Orthorhombic AgTaSeS2 from first principles

AgTaSeS2 was built from AgTaS3 (Cmcm) by replacing 33.3% of the S by Se in an ordered pattern.

Method
r2SCAN: meta-GGA DFT (VASP), gave the structure
HSE06: hybrid DFT (VASP), at the r2SCAN geometry
PBEsol: plane-wave DFT (VASP), relaxed for itself
PET-OMAD-S: machine-learned potential, relaxed for itself

Computing times, on virtual CPUs of a shared AMD EPYC server
Method | k-points | One run
r2SCAN (VASP) | 9×9×4 | not given
r2SCAN (GPAW) | 9×9×4 | 7.6 min on 8 CPUs
PBEsol (VASP) | 9×9×4 | not given
MS-PBEl (VASP) | 9×9×4 | not given
HSE06 (VASP) | 5×5×2 | not given
PET-OMAD-S | n/a | under 1 s on 1 CPU
One run is the wall time to compute the 10-atom cell from scratch, at fixed geometry with those k-points, plus any analysis of its bands, orbitals and charges, which differs between methods.

The formation energy's elemental references include the S8 molecule.

Structure
The crystal is orthorhombic (Cmcm). Its primitive cell in fractional coordinates:
a, b, c = 3.436, 7.654, 7.804 Å; α, β, γ = 90°, 90°, 77.03°
Se 0.1042 0.7916 0.75
Se 0.8958 0.2084 0.25
S 0.6777 0.6445 0.4291
S 0.3223 0.3555 0.5709
S 0.3223 0.3555 0.9291
S 0.6777 0.6445 0.0709
Ag 0 0 0
Ag 0 0 0.5
Ta 0.7399 0.5201 0.75
Ta 0.2601 0.4799 0.25

Ta has 6 S at 2.53 to 2.67 and 2 Se at 2.66 Å.

Properties
Property | Method and value
Band gap (eV) | r2SCAN gives 0.24, HSE06 gives 0.66, PBEsol gives 0.00
Formation energy (eV/atom) | r2SCAN gives −0.719, PBEsol gives −0.650, PET-OMAD-S gives −0.654
Volume per atom (Å³) | r2SCAN gives 20.00, PBEsol gives 19.26, PET-OMAD-S gives 19.19

Stability
At 0 K, PET-OMAD-S finds almost no stiffness against one strain. Its r2SCAN energy of mixing from AgTaS3 and AgTaSe3 in the Cmcm structure is +18 meV/atom.